Relaxed structures: NbWGe2Si2

Biaxial strain was applied to NbWGe2Si2 in the (001) plane. Positive strain is tensile. Indices refer to the conventional cell of the ordered crystal (C2/m). The atoms and the rest of the lattice relaxed, so that the only stress is the imposed one.

NbWGe2Si2 (C2/m), relaxed in LDA (SIESTA):
{"group": "C2/m", "cell": {"a": 8.724, "b": 3.266, "c": 6.545, "beta": 111.68}, "sites": [["Ge", "4i", 0.1659, 0.5, 0.8258], ["Nb", "2a", 0, 0, 0], ["Si", "4i", 0.1637, 0.5, 0.3397], ["W", "2c", 0, 0, 0.5]]}

NbWGe2Si2 (C2/m), -1.6% biaxial strain in the (001) plane, relaxed in r2SCAN (VASP):
{"group": "C2/m", "cell": {"a": 8.625, "b": 3.246, "c": 6.668, "beta": 111.5}, "sites": [["Ge", "4i", 0.1651, 0.5, 0.8238], ["Nb", "2a", 0, 0, 0], ["Si", "4i", 0.1646, 0.5, 0.3407], ["W", "2c", 0, 0, 0.5]]}

NbWGe2Si2 (C2/m), -1.6% biaxial strain in the (001) plane, relaxed in PBEsol (GPAW):
{"group": "C2/m", "cell": {"a": 8.626, "b": 3.23, "c": 6.64, "beta": 111.44}, "sites": [["Ge", "4i", 0.1656, 0.5, 0.8252], ["Nb", "2a", 0, 0, 0], ["Si", "4i", 0.1646, 0.5, 0.3399], ["W", "2c", 0, 0, 0.5]]}

NbWGe2Si2 (C2/m), -1.6% biaxial strain in the (001) plane, relaxed in LDA (SIESTA):
{"group": "C2/m", "cell": {"a": 8.585, "b": 3.214, "c": 6.607, "beta": 111.38}, "sites": [["Ge", "4i", 0.1657, 0.5, 0.825], ["Nb", "2a", 0, 0, 0], ["Si", "4i", 0.1645, 0.5, 0.3401], ["W", "2c", 0, 0, 0.5]]}

NbWGe2Si2 (C2/m), -0.8% biaxial strain in the (001) plane, relaxed in r2SCAN (VASP):
{"group": "C2/m", "cell": {"a": 8.696, "b": 3.273, "c": 6.637, "beta": 111.66}, "sites": [["Ge", "4i", 0.1653, 0.5, 0.8243], ["Nb", "2a", 0, 0, 0], ["Si", "4i", 0.1642, 0.5, 0.3405], ["W", "2c", 0, 0, 0.5]]}

NbWGe2Si2 (C2/m), -0.8% biaxial strain in the (001) plane, relaxed in PBEsol (GPAW):
{"group": "C2/m", "cell": {"a": 8.696, "b": 3.257, "c": 6.607, "beta": 111.59}, "sites": [["Ge", "4i", 0.1657, 0.5, 0.8256], ["Nb", "2a", 0, 0, 0], ["Si", "4i", 0.1643, 0.5, 0.3397], ["W", "2c", 0, 0, 0.5]]}

NbWGe2Si2 (C2/m), -0.8% biaxial strain in the (001) plane, relaxed in LDA (SIESTA):
{"group": "C2/m", "cell": {"a": 8.655, "b": 3.24, "c": 6.575, "beta": 111.53}, "sites": [["Ge", "4i", 0.1658, 0.5, 0.8255], ["Nb", "2a", 0, 0, 0], ["Si", "4i", 0.1641, 0.5, 0.3399], ["W", "2c", 0, 0, 0.5]]}

NbWGe2Si2 (C2/m), +0.8% biaxial strain in the (001) plane, relaxed in r2SCAN (VASP):
{"group": "C2/m", "cell": {"a": 8.836, "b": 3.326, "c": 6.585, "beta": 111.96}, "sites": [["Ge", "4i", 0.1654, 0.5, 0.825], ["Nb", "2a", 0, 0, 0], ["Si", "4i", 0.1632, 0.5, 0.3401], ["W", "2c", 0, 0, 0.5]]}

NbWGe2Si2 (C2/m), +0.8% biaxial strain in the (001) plane, relaxed in PBEsol (GPAW):
{"group": "C2/m", "cell": {"a": 8.836, "b": 3.309, "c": 6.55, "beta": 111.87}, "sites": [["Ge", "4i", 0.1658, 0.5, 0.8262], ["Nb", "2a", 0, 0, 0], ["Si", "4i", 0.1634, 0.5, 0.3394], ["W", "2c", 0, 0, 0.5]]}

NbWGe2Si2 (C2/m), +0.8% biaxial strain in the (001) plane, relaxed in LDA (SIESTA):
{"group": "C2/m", "cell": {"a": 8.794, "b": 3.292, "c": 6.519, "beta": 111.83}, "sites": [["Ge", "4i", 0.1659, 0.5, 0.8261], ["Nb", "2a", 0, 0, 0], ["Si", "4i", 0.1633, 0.5, 0.3395], ["W", "2c", 0, 0, 0.5]]}

NbWGe2Si2 (C2/m), +1.6% biaxial strain in the (001) plane, relaxed in r2SCAN (VASP):
{"group": "C2/m", "cell": {"a": 8.906, "b": 3.352, "c": 6.565, "beta": 112.11}, "sites": [["Ge", "4i", 0.1653, 0.5, 0.8252], ["Nb", "2a", 0, 0, 0], ["Si", "4i", 0.1627, 0.5, 0.3399], ["W", "2c", 0, 0, 0.5]]}

NbWGe2Si2 (C2/m), +1.6% biaxial strain in the (001) plane, relaxed in PBEsol (GPAW):
{"group": "C2/m", "cell": {"a": 8.906, "b": 3.335, "c": 6.527, "beta": 112.02}, "sites": [["Ge", "4i", 0.1657, 0.5, 0.8264], ["Nb", "2a", 0, 0, 0], ["Si", "4i", 0.1629, 0.5, 0.3392], ["W", "2c", 0, 0, 0.5]]}

NbWGe2Si2 (C2/m), +1.6% biaxial strain in the (001) plane, relaxed in LDA (SIESTA):
{"group": "C2/m", "cell": {"a": 8.864, "b": 3.318, "c": 6.496, "beta": 111.97}, "sites": [["Ge", "4i", 0.1658, 0.5, 0.8264], ["Nb", "2a", 0, 0, 0], ["Si", "4i", 0.1628, 0.5, 0.3393], ["W", "2c", 0, 0, 0.5]]}

NbWGe2Si2 (C2/m), +1.6% biaxial strain in the (001) plane, other dimensions held, relaxed in r2SCAN (VASP):
{"group": "C2/m", "cell": {"a": 8.906, "b": 3.352, "c": 6.624, "beta": 112.12}, "sites": [["Ge", "4i", 0.165, 0.5, 0.8247], ["Nb", "2a", 0, 0, 0], ["Si", "4i", 0.1626, 0.5, 0.3401], ["W", "2c", 0, 0, 0.5]]}

NbWGe2Si2 (C2/m), +1.6% biaxial strain in the (001) plane, other dimensions held, relaxed in PBEsol (GPAW):
{"group": "C2/m", "cell": {"a": 8.906, "b": 3.335, "c": 6.591, "beta": 112.05}, "sites": [["Ge", "4i", 0.1654, 0.5, 0.8259], ["Nb", "2a", 0, 0, 0], ["Si", "4i", 0.1628, 0.5, 0.3394], ["W", "2c", 0, 0, 0.5]]}

NbWGe2Si2 (C2/m), +1.6% biaxial strain in the (001) plane, other dimensions held, relaxed in LDA (SIESTA):
{"group": "C2/m", "cell": {"a": 8.864, "b": 3.318, "c": 6.56, "beta": 112.0}, "sites": [["Ge", "4i", 0.1655, 0.5, 0.8259], ["Nb", "2a", 0, 0, 0], ["Si", "4i", 0.1627, 0.5, 0.3395], ["W", "2c", 0, 0, 0.5]]}
